Relaxed structures: Ta3Mo3N4

Films of Ta3Mo3N4 with (110) faces were cut to different thicknesses. Each has the bulk's composition, and bare surfaces. The in-plane lattice was held at the bulk's, and all atoms relaxed.

Ta3Mo3N4 (P4mm), relaxed in PBEsol (VASP):
{"group": "P4mm", "cell": {"a": 3.021, "c": 12.51}, "sites": [["Mo", "1a", 0, 0, 0.0044], ["Mo", "1b", 0.5, 0.5, 0.1477], ["Mo", "1b", 0.5, 0.5, 0.4995], ["N", "1a", 0, 0, 0.1733], ["N", "1a", 0, 0, 0.8264], ["N", "1b", 0.5, 0.5, 0.3229], ["N", "1b", 0.5, 0.5, 0.6756], ["Ta", "1a", 0, 0, 0.3511], ["Ta", "1a", 0, 0, 0.6469], ["Ta", "1b", 0.5, 0.5, 0.8522]]}

The (110) surface of Ta3Mo3N4 (P4mm), 4.3 Å film, relaxed in PBEsol (VASP):
20
Lattice="12.5104 0 0 0 4.2723 0 0 0 15.1362" pbc="T T F"
N 4.207 0 6.324
N 2.03 2.136 6.326
N 8.255 0 6.353
N 10.518 2.136 6.354
Ta 2.084 0 6.579
Ta 4.147 2.136 6.576
Ta 8.42 2.136 6.596
Mo 10.405 0 6.655
Mo -0.001 2.136 6.729
Mo 6.232 0 6.756
Mo -0.001 0 8.407
Mo 6.232 2.136 8.38
Ta 8.42 0 8.541
Mo 10.405 2.136 8.481
Ta 4.147 0 8.56
Ta 2.084 2.136 8.558
N 2.03 0 8.81
N 10.518 0 8.782
N 4.207 2.136 8.813
N 8.255 2.136 8.783

The (110) surface of Ta3Mo3N4 (P4mm), 6.4 Å film, relaxed in PBEsol (VASP):
30
Lattice="12.5104 0 0 0 4.2723 0 0 0 17.2724" pbc="T T F"
N 4.18 0 6.317
N 10.458 2.136 6.288
N 8.29 0 6.357
N 2.059 2.136 6.361
Ta 2.074 0 6.604
Mo 6.25 0 6.58
Mo 10.409 0 6.606
Ta 4.216 2.136 6.595
Ta 8.377 2.136 6.595
Mo 12.456 2.136 6.613
N 2.205 0 8.636
Ta 4.431 0 8.636
Ta 8.113 0 8.636
N 10.375 0 8.636
Mo 12.445 0 8.636
Ta 1.813 2.136 8.636
N 4.044 2.136 8.636
Mo 6.254 2.136 8.636
N 8.5 2.136 8.636
Mo 10.706 2.136 8.636
Ta 2.074 0 10.668
Mo 6.25 0 10.692
Mo 10.409 0 10.667
Ta 4.216 2.136 10.678
Ta 8.377 2.136 10.677
Mo 12.456 2.136 10.66
N 8.29 0 10.915
N 2.059 2.136 10.911
N 4.18 0 10.955
N 10.458 2.136 10.985

The (110) surface of Ta3Mo3N4 (P4mm), 8.5 Å film, relaxed in PBEsol (VASP):
40
Lattice="12.5104 0 0 0 4.2723 0 0 0 19.4086" pbc="T T F"
N 4.189 0 6.316
N 8.294 0 6.328
N 2.072 2.136 6.349
N 10.462 2.136 6.319
Ta 2.085 0 6.586
Mo 6.265 0 6.579
Ta 4.199 2.136 6.581
Ta 8.363 2.136 6.577
Mo 12.489 2.136 6.596
Mo 10.406 0 6.684
Mo 10.685 2.136 8.542
N 2.183 0 8.62
Ta 4.417 0 8.629
Ta 8.114 0 8.645
Mo 12.456 0 8.607
Ta 1.807 2.136 8.619
N 4.049 2.136 8.622
Mo 6.257 2.136 8.589
N 8.485 2.136 8.599
N 10.336 0 8.688
N 10.336 2.136 10.72
Ta 1.807 0 10.79
N 4.049 0 10.786
Mo 6.257 0 10.819
N 8.485 0 10.809
N 2.183 2.136 10.789
Ta 4.417 2.136 10.78
Ta 8.114 2.136 10.764
Mo 12.456 2.136 10.802
Mo 10.685 0 10.866
Mo 10.406 2.136 12.725
Ta 4.199 0 12.827
Ta 8.363 0 12.831
Mo 12.489 0 12.812
Ta 2.085 2.136 12.822
Mo 6.265 2.136 12.83
N 2.072 0 13.06
N 10.462 0 13.089
N 4.189 2.136 13.093
N 8.294 2.136 13.08
